Relaxed structures: GeS

Biaxial strain was applied to a sheet of GeS in its plane. Positive strain is tensile. Only the atoms relaxed in the strained cells.

A sheet of GeS, +0.5% biaxial strain in its plane, relaxed in PBEsol (doubtful):
4
Lattice="3.7567 0 0 0 4.0419 0 0 0 15.7005" pbc="T T F"
Ge 2.818 3.577 6.64
S 0.939 1.913 6.712
S 2.818 3.934 8.988
Ge 0.939 1.556 9.061

A sheet of GeS, +1% biaxial strain in its plane, relaxed in PBEsol (doubtful):
4
Lattice="3.7754 0 0 0 4.062 0 0 0 15.7005" pbc="T T F"
Ge 2.832 3.588 6.64
S 0.944 1.93 6.716
S 2.832 3.961 8.984
Ge 0.944 1.557 9.061

A sheet of GeS, +1.5% biaxial strain in its plane, relaxed in PBEsol (doubtful):
4
Lattice="3.7941 0 0 0 4.0821 0 0 0 15.7005" pbc="T T F"
Ge 2.846 3.599 6.64
S 0.949 1.946 6.72
S 2.846 3.987 8.98
Ge 0.949 1.558 9.061
